Relaxed structures: SrBi2SnO6

In SrBi2SnO6 at 4 GPa, every Bi atom was replaced by Sc, Sb or La. Each began in the structure of SrBi2SnO6, and the atoms and the lattice relaxed at 4 GPa within its symmetry.

SrBi2SnO6 (R3), at 4 GPa, relaxed in PBEsol+D3 (GPAW):
{"group": "R3", "cell": {"a": 5.92, "c": 14.431}, "sites": [["Bi", "3a", 0, 0, 0.271], ["Bi", "3a", 0, 0, 0.7753], ["O", "9b", 0.0056, 0.7439, 0.387], ["O", "9b", 0.0634, 0.3367, 0.5508], ["Sn", "3a", 0, 0, 0.488], ["Sr", "3a", 0, 0, 0.0043]]}

SrBi2SnO6 (R3), at 4 GPa, relaxed in r2SCAN+SOC (our DFT code):
{"group": "R3", "cell": {"a": 5.97, "c": 14.524}, "sites": [["Bi", "3a", 0, 0, 0.2738], ["Bi", "3a", 0, 0, 0.7771], ["O", "9b", 0.0024, 0.7456, 0.3865], ["O", "9b", 0.0713, 0.3379, 0.5494], ["Sn", "3a", 0, 0, 0.488], ["Sr", "3a", 0, 0, 0.0052]]}

SrBi2SnO6 (R3), at 4 GPa, relaxed in WC (SIESTA):
{"group": "R3", "cell": {"a": 5.964, "c": 14.742}, "sites": [["Bi", "3a", 0, 0, 0.2254], ["Bi", "3a", 0, 0, 0.7295], ["O", "9b", 0.0048, 0.3939, 0.7825], ["O", "9b", 0.073, 0.6693, 0.2787], ["Sn", "3a", 0, 0, 0.5122], ["Sr", "3a", 0, 0, 0.9975]]}

SrSc2SnO6 (R3), at 4 GPa, relaxed in r2SCAN (our DFT code):
{"group": "R3", "cell": {"a": 5.489, "c": 14.463}, "sites": [["O", "9b", 0.013, 0.3392, 0.7894], ["O", "9b", 0.1032, 0.7446, 0.2823], ["Sc", "3a", 0, 0, 0.2136], ["Sc", "3a", 0, 0, 0.7214], ["Sn", "3a", 0, 0, 0.5142], ["Sr", "3a", 0, 0, 0.9837]]}

SrSc2SnO6 (R3), at 4 GPa, relaxed in PBEsol (our DFT code):
{"group": "R3", "cell": {"a": 5.473, "c": 14.385}, "sites": [["O", "9b", 0.0073, 0.3494, 0.5443], ["O", "9b", 0.0244, 0.5885, 0.0504], ["Sc", "3a", 0, 0, 0.2786], ["Sc", "3a", 0, 0, 0.7862], ["Sn", "3a", 0, 0, 0.4864], ["Sr", "3a", 0, 0, 0.0164]]}

SrSc2SnO6 (R3), at 4 GPa, relaxed in r2SCAN+SOC (our DFT code):
{"group": "R3", "cell": {"a": 5.489, "c": 14.462}, "sites": [["O", "9b", 0.0129, 0.3392, 0.7894], ["O", "9b", 0.1031, 0.7446, 0.2823], ["Sc", "3a", 0, 0, 0.2136], ["Sc", "3a", 0, 0, 0.7214], ["Sn", "3a", 0, 0, 0.5142], ["Sr", "3a", 0, 0, 0.9837]]}

SrSc2SnO6 (R3), at 4 GPa, relaxed in WC (SIESTA):
{"group": "R3", "cell": {"a": 5.504, "c": 14.369}, "sites": [["O", "9b", 0.022, 0.3415, 0.7893], ["O", "9b", 0.1049, 0.7486, 0.2841], ["Sc", "3a", 0, 0, 0.2144], ["Sc", "3a", 0, 0, 0.721], ["Sn", "3a", 0, 0, 0.5117], ["Sr", "3a", 0, 0, 0.981]]}

SrSb2SnO6 (R3), at 4 GPa, relaxed in r2SCAN (our DFT code):
{"group": "R3", "cell": {"a": 6.009, "c": 14.308}, "sites": [["O", "9b", 0.0922, 0.6735, 0.0466], ["O", "9b", 0.1078, 0.3546, 0.5449], ["Sb", "3a", 0, 0, 0.284], ["Sb", "3a", 0, 0, 0.7896], ["Sn", "3a", 0, 0, 0.4884], ["Sr", "3a", 0, 0, 0.0157]]}

SrSb2SnO6 (R3), at 4 GPa, relaxed in PBEsol (our DFT code):
{"group": "R3", "cell": {"a": 5.951, "c": 14.082}, "sites": [["O", "9b", 0.0067, 0.7539, 0.3801], ["O", "9b", 0.0908, 0.3538, 0.5471], ["Sb", "3a", 0, 0, 0.2793], ["Sb", "3a", 0, 0, 0.7851], ["Sn", "3a", 0, 0, 0.4898], ["Sr", "3a", 0, 0, 0.016]]}

SrSb2SnO6 (R3), at 4 GPa, relaxed in r2SCAN+SOC (our DFT code):
{"group": "R3", "cell": {"a": 6.01, "c": 14.321}, "sites": [["O", "9b", 0.0927, 0.6742, 0.0466], ["O", "9b", 0.1085, 0.3546, 0.5448], ["Sb", "3a", 0, 0, 0.2842], ["Sb", "3a", 0, 0, 0.7898], ["Sn", "3a", 0, 0, 0.4883], ["Sr", "3a", 0, 0, 0.0155]]}

SrSb2SnO6 (R3), at 4 GPa, relaxed in WC (SIESTA):
{"group": "R3", "cell": {"a": 5.959, "c": 14.11}, "sites": [["O", "9b", 0.0159, 0.7543, 0.3813], ["O", "9b", 0.0755, 0.352, 0.5494], ["Sb", "3a", 0, 0, 0.274], ["Sb", "3a", 0, 0, 0.7796], ["Sn", "3a", 0, 0, 0.4911], ["Sr", "3a", 0, 0, 0.0148]]}

SrLa2SnO6 (R3), at 4 GPa, relaxed in r2SCAN (our DFT code) (doubtful: two programs disagree under PBEsol):
{"group": "R3", "cell": {"a": 5.986, "c": 14.603}, "sites": [["La", "3a", 0, 0, 0.2608], ["La", "3a", 0, 0, 0.7587], ["O", "9b", 0.0117, 0.3927, 0.2215], ["O", "9b", 0.0723, 0.681, 0.0621], ["Sn", "3a", 0, 0, 0.4867], ["Sr", "3a", 0, 0, 0.9949]]}

SrLa2SnO6 (R3), at 4 GPa, relaxed in PBEsol (our DFT code) (doubtful: two programs disagree under PBEsol):
{"group": "R3", "cell": {"a": 5.952, "c": 14.594}, "sites": [["La", "3a", 0, 0, 0.2627], ["La", "3a", 0, 0, 0.762], ["O", "9b", 0.007, 0.3891, 0.2207], ["O", "9b", 0.0705, 0.6782, 0.0607], ["Sn", "3a", 0, 0, 0.4869], ["Sr", "3a", 0, 0, 0.9962]]}

SrLa2SnO6 (R3), at 4 GPa, relaxed in r2SCAN+SOC (our DFT code):
{"group": "R3", "cell": {"a": 5.985, "c": 14.601}, "sites": [["La", "3a", 0, 0, 0.2608], ["La", "3a", 0, 0, 0.7587], ["O", "9b", 0.0117, 0.3927, 0.2215], ["O", "9b", 0.0723, 0.681, 0.062], ["Sn", "3a", 0, 0, 0.4868], ["Sr", "3a", 0, 0, 0.995]]}

SrLa2SnO6 (R3), at 4 GPa, relaxed in WC (SIESTA):
{"group": "R3", "cell": {"a": 5.991, "c": 14.601}, "sites": [["La", "3a", 0, 0, 0.262], ["La", "3a", 0, 0, 0.7611], ["O", "9b", 0.0031, 0.3881, 0.2212], ["O", "9b", 0.0706, 0.678, 0.06], ["Sn", "3a", 0, 0, 0.4879], ["Sr", "3a", 0, 0, 0.9974]]}
